Relaxed structures: TiN

In strained TiN, one N atom in 16 was replaced by C, F or S. All runs used one cell of 32 atoms, in which the atoms and the lattice normal to the strained plane relaxed.

C substituting for N in TiN (I4/mmm), under +0.75% of biaxial strain in the (001) plane, 1 in 16, relaxed in PBEsol:
{"group": "I4/mmm", "cell": {"a": 8.476, "c": 8.397}, "sites": [["C", "2b", 0, 0, 0.5], ["N", "2a", 0, 0, 0], ["N", "4c", 0, 0.5, 0], ["N", "8h", 0.2496, 0.2496, 0], ["N", "16n", 0, 0.2505, 0.2496], ["Ti", "4d", 0, 0.5, 0.25], ["Ti", "4e", 0, 0, 0.2514], ["Ti", "8f", 0.25, 0.25, 0.25], ["Ti", "8i", 0, 0.25, 0], ["Ti", "8j", 0, 0.2479, 0.5]]}

F substituting for N in TiN (I4/mmm), under +0.75% of biaxial strain in the (001) plane, 1 in 16, relaxed in PBEsol:
{"group": "I4/mmm", "cell": {"a": 8.476, "c": 8.439}, "sites": [["F", "2b", 0, 0, 0.5], ["N", "2a", 0, 0, 0], ["N", "4c", 0, 0.5, 0], ["N", "8h", 0.2475, 0.2475, 0.5], ["N", "16n", 0, 0.2474, 0.2526], ["Ti", "4d", 0, 0.5, 0.25], ["Ti", "4e", 0, 0, 0.2285], ["Ti", "8f", 0.25, 0.25, 0.25], ["Ti", "8i", 0, 0.25, 0], ["Ti", "8j", 0, 0.2721, 0.5]]}

S substituting for N in TiN (I4/mmm), under +0.75% of biaxial strain in the (001) plane, 1 in 16, relaxed in PBEsol:
{"group": "I4/mmm", "cell": {"a": 8.476, "c": 8.525}, "sites": [["N", "2a", 0, 0, 0], ["N", "4c", 0, 0.5, 0], ["N", "8h", 0.2494, 0.2494, 0], ["N", "16n", 0, 0.2505, 0.2494], ["S", "2b", 0, 0, 0.5], ["Ti", "4d", 0, 0.5, 0.25], ["Ti", "4e", 0, 0, 0.2288], ["Ti", "8f", 0.25, 0.25, 0.25], ["Ti", "8i", 0, 0.25, 0], ["Ti", "8j", 0, 0.271, 0.5]]}
